Relaxed structures: Ag

Films of Ag with (0001) faces were cut to different thicknesses. Each has the bulk's composition, and bare surfaces. The in-plane lattice was held at the bulk's, and all atoms relaxed.

The (0001) surface of Ag (P63/mmc), 4.7 Å film, relaxed in PBEsol (GPAW):
2
Lattice="2.8521 0 0 -1.4261 2.47 0 0 0 15.3613" pbc="T T F"
Ag 1.426 0.823 6.524
Ag 0 0 8.837

The (0001) surface of Ag (P63/mmc), 16.5 Å film, relaxed in PBEsol (GPAW):
7
Lattice="2.8521 0 0 -1.4261 2.47 0 0 0 27.168" pbc="T T F"
Ag 1.426 0.823 6.525
Ag 0 0 8.866
Ag 0 1.647 11.224
Ag 0 0 13.584
Ag 1.426 0.823 15.944
Ag 0 0 18.302
Ag 0 1.647 20.643
